NaNiVF6 (P42nm)

The starting structure is that of LiMnVF6 (P42nm), with Mn replaced by Ni, and Li replaced by Na.

Method
VASP relaxed the atoms and the lattice in PBE+U, with PBE PAW potentials (F, Na_pv, V_pv, Ni_pv), a 520 eV cutoff, Gaussian smearing of 0.05 eV, U = 3.25 eV on V d, U = 6.2 eV on Ni d and 5×5×3 k-points along the computed cell's own vectors. r2SCAN was run once at that geometry, with no U, from the same starting spins. The spins are collinear and spin–orbit coupling is left out, so no moment has an orbital part. An atom's moment is the part within a sphere round it, so the atoms' moments needn't add up to the cell's. In a test, such moments on V to Ni lay typically 0.2 to 0.4 μB from measured ordered moments. In a test, a search of spin orders like the one below ended with antiparallel spins for three in four known antiferromagnets, and with parallel ones for seven in eight ferromagnets.

Computing times, on virtual CPUs of a shared Intel Xeon server
Method | k-points | Work | Runs | Total CPU time
PBE+U (VASP) | 5×5×3 | 1 cell of 18 atoms, relaxed | 7 | 67 min
r2SCAN (VASP) | 5×5×3 | 1 cell of 18 atoms, fixed geometry | 1 | 32 min
A total includes any relaxation, mostly from another method's geometry, and further runs for band edges, spin states, other properties or references, whose cells and meshes can differ.

The PBE+U formation energy is against the pure elements, each relaxed by the same method but with no U on V or Ni. It includes the fitted corrections of Wang et al. (2021) that the Materials Project uses: −0.462 eV for each F, −1.700 eV for each V and −2.541 eV for each Ni. In a test on known compounds, such values lay typically 0.05 eV per atom from measured enthalpies, and over 0.18 in one case of ten. It doesn't show whether the crystal is stable against other compounds.

Results
Net spin moment of the 18-atom cell: PBE+U gives 0.00 μB, r2SCAN gives 0.00 μB
Formation energy: PBE+U gives −2.900 eV/atom
Volume: PBE+U gives 12.58 Å³ per atom

In PBE+U the state given has antiparallel spins that cancel, and a gap at the computed k-points. Its spins started with sizes of 3 μB on V and 3 μB on Ni. The crystal was first relaxed from a start with parallel spins, and two other patterns of signs were then tried at that geometry. The lower lay 12 meV per atom of Ni or V below the first state, so it was relaxed in its turn and is the one given. The first had parallel spins, with a net moment of 8.00 μB for this cell. An order that wasn't tried may lie lower. The relaxation kept the symmetry of the atoms and their starting spins. Any distortions of under 0.02 Å were then averaged out.

Structure
The crystal is tetragonal (P42nm). Its 18-atom cell in JSON:
{"lattice_angstrom": [[4.8631, 0.0, 0.0], [0.0, 4.8631, 0.0], [0.0, 0.0, 9.5771]], "species": ["F", "F", "F", "F", "F", "F", "F", "F", "F", "F", "F", "F", "Na", "Na", "V", "V", "Ni", "Ni"], "fractional": [[0.205, 0.795, 0.5168], [0.795, 0.205, 0.5168], [0.705, 0.705, 0.0168], [0.295, 0.295, 0.0168], [0.1794, 0.8206, 0.8287], [0.8206, 0.1794, 0.8287], [0.6794, 0.6794, 0.3287], [0.3206, 0.3206, 0.3287], [0.7867, 0.2133, 0.1536], [0.2133, 0.7867, 0.1536], [0.2867, 0.2867, 0.6536], [0.7133, 0.7133, 0.6536], [0.5, 0.5, 0.8325], [0.0, 0.0, 0.3325], [0.5, 0.5, 0.1648], [0.0, 0.0, 0.6648], [0.5, 0.5, 0.5007], [0.0, 0.0, 0.0007]]}

Spin moments in μB, in the same order of atoms:
PBE+U: −0.01 −0.01 −0.01 −0.01 −0.02 −0.02 −0.02 −0.02 −0.02 −0.02 −0.02 −0.02 0.00 0.00 1.88 1.88 −1.85 −1.85
r2SCAN: −0.02 −0.02 −0.02 −0.02 −0.03 −0.03 −0.03 −0.03 −0.03 −0.03 −0.03 −0.03 0.00 0.00 1.84 1.84 −1.77 −1.77